Relaxed structures: Ba2Al3

One point defect at a time was put into Ba2Al3: Al vacancy (site 1 of 2); Al vacancy (site 2 of 2). The perfect cell has 30 atoms. Its lattice was held, and the atoms relaxed.

Ba2Al3 (P-1), relaxed in r2SCAN:
{"group": "P-1", "cell": {"a": 6.915, "b": 6.915, "c": 7.827, "alpha": 71.77, "beta": 71.77, "gamma": 64.42}, "sites": [["Al", "2i", 0.3024, 0.6979, 0.7498], ["Al", "2i", 0.3182, 0.5547, 0.4345], ["Al", "2i", 0.4451, 0.6817, 0.0656], ["Ba", "2i", 0.1071, 0.2467, 0.8383], ["Ba", "2i", 0.2468, 0.1069, 0.3381]]}

Ba2Al3 (P-1), relaxed in PBEsol:
{"group": "P-1", "cell": {"a": 6.787, "b": 6.787, "c": 7.722, "alpha": 71.88, "beta": 71.88, "gamma": 64.12}, "sites": [["Al", "2i", 0.2983, 0.7017, 0.75], ["Al", "2i", 0.3116, 0.5545, 0.4368], ["Al", "2i", 0.4454, 0.6884, 0.0633], ["Ba", "2i", 0.1047, 0.2487, 0.8407], ["Ba", "2i", 0.249, 0.1048, 0.3408]]}

A neutral Al vacancy (site 1 of 2) in Ba2Al3 (P-1), 30-atom cell, relaxed in r2SCAN:
29
Lattice="2.9736 -3.6862 7.2652 -2.8773 7.3724 7.2789 -11.7017 0 0.0273" pbc="T T T"
Ba -10.086 0.435 1.221
Ba -3.049 0.423 2.418
Al -6.42 -0.527 3.175
Al -12.26 2.792 3.194
Al -8.309 0.948 4.236
Ba 0.184 -0.538 4.78
Ba -5.664 3.098 4.853
Al -2.188 2.181 5.42
Al -8.001 -1.436 5.508
Ba -4.502 -0.577 6.064
Ba -10.365 3.179 6.113
Al -1.857 -2.729 6.674
Al -1.94 4.465 6.829
Al -7.822 0.886 6.867
Al -9.652 -0.909 7.787
Al -3.855 2.696 7.756
Al -9.563 6.832 7.769
Ba -1.182 0.527 8.428
Ba -7.19 4.237 8.469
Al -9.455 1.465 9.131
Al -3.578 5.031 9.088
Ba -6.002 0.528 9.772
Ba -11.705 4.253 9.781
Al -3.327 2.682 10.423
Al -5.235 4.474 11.318
Al 0.597 0.883 11.403
Ba -8.551 3.157 12.161
Al -5.021 2.222 12.739
Ba -1.512 3.132 13.365

A neutral Al vacancy (site 1 of 2) in Ba2Al3 (P-1), 30-atom cell, relaxed in PBEsol:
29
Lattice="2.9292 -3.6026 7.1794 -2.8225 7.2052 7.188 -11.5034 0 0.0173" pbc="T T T"
Ba -9.912 0.435 1.187
Ba -3.005 0.425 2.406
Al -6.287 -0.566 3.153
Al -12.017 2.699 3.157
Al -8.195 0.95 4.151
Ba 0.192 -0.531 4.702
Ba -5.556 3.009 4.75
Al -7.855 -1.426 5.434
Al -2.147 2.102 5.361
Ba -4.422 -0.59 6.028
Ba -10.186 3.111 6.049
Al -1.778 -2.654 6.624
Al -1.88 4.394 6.749
Al -7.645 0.904 6.78
Al -3.816 2.625 7.642
Al -9.506 -0.911 7.66
Al -9.422 6.65 7.662
Ba -1.163 0.52 8.307
Ba -7.052 4.158 8.359
Al -9.29 1.455 9.006
Al -3.516 4.957 8.975
Ba -5.889 0.525 9.658
Ba -11.516 4.162 9.654
Al -3.236 2.615 10.308
Al 0.564 0.885 11.243
Al -5.164 4.407 11.179
Ba -8.395 3.083 11.983
Al -4.922 2.145 12.577
Ba -1.476 3.05 13.219

A neutral Al vacancy (site 2 of 2) in Ba2Al3 (P-1), 30-atom cell, relaxed in r2SCAN:
29
Lattice="2.9736 -3.6862 7.2652 -2.8773 7.3724 7.2789 -11.7017 0 0.0273" pbc="T T T"
Ba -10.169 0.516 1.225
Al -6.606 1.356 1.826
Ba -3.076 0.509 2.462
Al -12.226 2.845 3.2
Al -8.118 0.686 4.063
Ba 0.156 -0.513 4.791
Ba -5.72 3.205 4.823
Al -2.23 2.198 5.437
Al -8.062 -1.444 5.652
Ba -4.534 -0.537 6.035
Ba -10.358 3.163 6.16
Al -1.904 -2.79 6.781
Al -7.783 0.955 6.757
Al -1.956 4.488 6.847
Al -9.54 6.496 7.717
Al -9.64 -0.777 7.775
Al -3.848 2.756 7.765
Ba -7.052 4.151 8.365
Ba -1.282 0.543 8.479
Al -3.58 5.136 9.076
Al -9.45 1.523 9.163
Ba -5.925 0.461 9.716
Ba -11.617 4.447 9.786
Al -3.399 2.857 10.454
Al 0.597 0.884 11.416
Al -5.366 4.571 11.367
Ba -8.559 3.072 12.195
Al -5.011 2.248 12.691
Ba -1.493 3.18 13.356

A neutral Al vacancy (site 2 of 2) in Ba2Al3 (P-1), 30-atom cell, relaxed in PBEsol:
29
Lattice="2.9292 -3.6026 7.1794 -2.8225 7.2052 7.188 -11.5034 0 0.0173" pbc="T T T"
Ba -9.978 0.506 1.176
Al -6.471 1.353 1.803
Ba -3.032 0.503 2.454
Al -11.99 2.753 3.166
Al -8.002 0.708 4
Ba 0.173 -0.506 4.713
Ba -5.601 3.137 4.755
Al -2.178 2.128 5.37
Al -7.915 -1.435 5.553
Ba -4.466 -0.526 5.948
Ba -10.185 3.08 6.084
Al -1.856 -2.697 6.717
Al -7.622 0.945 6.707
Al -1.894 4.415 6.772
Al -9.427 6.326 7.61
Al -9.52 -0.805 7.665
Al -3.806 2.661 7.653
Ba -6.927 4.08 8.257
Ba -1.241 0.531 8.354
Al -9.276 1.51 9.035
Al -3.521 5.039 8.967
Ba -5.815 0.452 9.618
Ba -11.432 4.328 9.676
Al -3.28 2.754 10.334
Al -5.254 4.487 11.209
Al 0.57 0.902 11.258
Ba -8.397 3.005 12.017
Al -4.92 2.173 12.537
Ba -1.469 3.107 13.219
